Relaxed structures: Hf2ZrTiO8

In Hf2ZrTiO8, every Ti atom was replaced by Si, Ge or Nb. Each began in the structure of Hf2ZrTiO8, and the atoms and the lattice relaxed within its symmetry.

Hf2ZrSiO8 (Amm2), unstable to distortion according to a learned potential, relaxed in PBEsol (GPAW):
{"group": "Amm2", "cell": {"a": 3.641, "b": 6.592, "c": 10.654}, "sites": [["Hf", "4d", 0, 0.2495, 0.7608], ["O", "2a", 0, 0, 0.1732], ["O", "2a", 0, 0, 0.4097], ["O", "2a", 0, 0, 0.649], ["O", "2a", 0, 0, 0.9264], ["O", "4e", 0.5, 0.2117, 0.8448], ["O", "4e", 0.5, 0.2134, 0.0757], ["Si", "2b", 0.5, 0, 0.9754], ["Zr", "2b", 0.5, 0, 0.5037]]}
